Trigonal Cd2SbCl from first principles

Cd2SbCl was modelled from Cd2AsBr (R3m; itself made from CdSe by substitution) by replacing Br by Cl, then replacing As by Sb.

PBE+D3(BJ): plane-wave DFT, gave the structure

Computing times, on virtual CPUs of a shared Intel Xeon (Granite Rapids) server
Method | k-points | One run
PBE+D3(BJ) | 9×9×9 | 1.8 min on 1 CPU
One run is the wall time to compute the 4-atom cell from scratch, at fixed geometry with those k-points, plus any analysis of its bands, orbitals and charges, which differs between methods.

A machine-learned potential finds that this structure, once disturbed, distorts and gains at least 97 meV per atom. The density of states is a broadened average over interpolated bands, and can be 20% or more from the value at the Fermi level itself. PBE+D3(BJ): This metal's shear constants change too much with the k-mesh or smearing to give. The Fermi velocity is from interpolated bands, which at times puts it 10 to 20% too low.

Formation energy (eV/atom): PBE+D3(BJ) gives −0.264
Volume per atom (Å³): PBE+D3(BJ) gives 32.77
Bulk modulus (GPa): PBE+D3(BJ) gives 26
Density of states at E_F (states/eV per atom): PBE+D3(BJ) gives 0.19
Highest phonon at Γ (cm⁻¹): PBE+D3(BJ) gives 179
Mean Fermi velocity (10⁵ m/s): PBE+D3(BJ) gives 3.6

It has no band gap in PBE+D3(BJ). With 12×12×12 k-points in place of 9×9×9, PBE+D3(BJ) gives a mean Fermi velocity of 4.0 × 10⁵ m/s.

The crystal is trigonal, R3m (No. 160, hexagonal axes), with a = 4.719 Å, c = 20.397 Å. Its sites are Sb 3a (0, 0, 0.6371); Cl 3a (0, 0, 0.1258); Cd 3a (0, 0, 0.9835), 3a (0, 0, 0.5036).